SrCa2Ga4 (Immm)

The starting structure is a calculated one from the Alexandria database (agm005969251).

Method
We optimised the atoms and lattice with plane-wave PBEsol in VASP, keeping the symmetry. For comparison we relaxed it with the machine-learned potential SevenNet-0, r2SCAN-L (VASP) and r2SCAN (GPAW).

Computing times, on virtual CPUs of a shared Intel Xeon server
Method | k-points | One run
PBEsol (VASP) | 9×9×9 | not given
r2SCAN-L (VASP) | 9×9×9 | not given
r2SCAN (GPAW) | 9×9×9 | 29 min on 8 CPUs
SevenNet-0 | n/a | under 1 s on 1 CPU
One run is the wall time to compute the 7-atom cell from scratch, at fixed geometry with those k-points, plus any analysis of its bands, orbitals and charges, which differs between methods.

r2SCAN-L is an orbital-free form of r2SCAN, which takes the density's Laplacian in place of the kinetic energy density. The density of states is a broadened average over interpolated bands, and can be 20% or more from the value at the Fermi level itself.

Structure
Orthorhombic, Immm (No. 71), with a = 4.228 Å, b = 4.544 Å, c = 18.544 Å
Ca 4j (1/2, 0, 0.1859)
Ga 4i (0, 0, 0.4327), 4j (0, 1/2, 0.1412)
Sr 2a (0, 0, 0)

Properties
Property | Method and value
Formation energy (eV/atom) | PBEsol gives −0.483, SevenNet-0 gives −0.489, r2SCAN-L gives −0.532, r2SCAN gives −0.537
Volume per atom (Å³) | PBEsol gives 25.45, SevenNet-0 gives 26.54, r2SCAN-L gives 25.75, r2SCAN gives 26.28
Bulk modulus (GPa) | SevenNet-0 gives 36
Density of states at E_F (states/eV per atom) | PBEsol gives 0.61, r2SCAN-L gives 0.59, r2SCAN gives 0.54

It has no band gap in PBEsol, and the states at the Fermi level are mainly Ga p.

Stability
At 0 K, SevenNet-0 finds no imaginary vibration in a supercell of 56 atoms.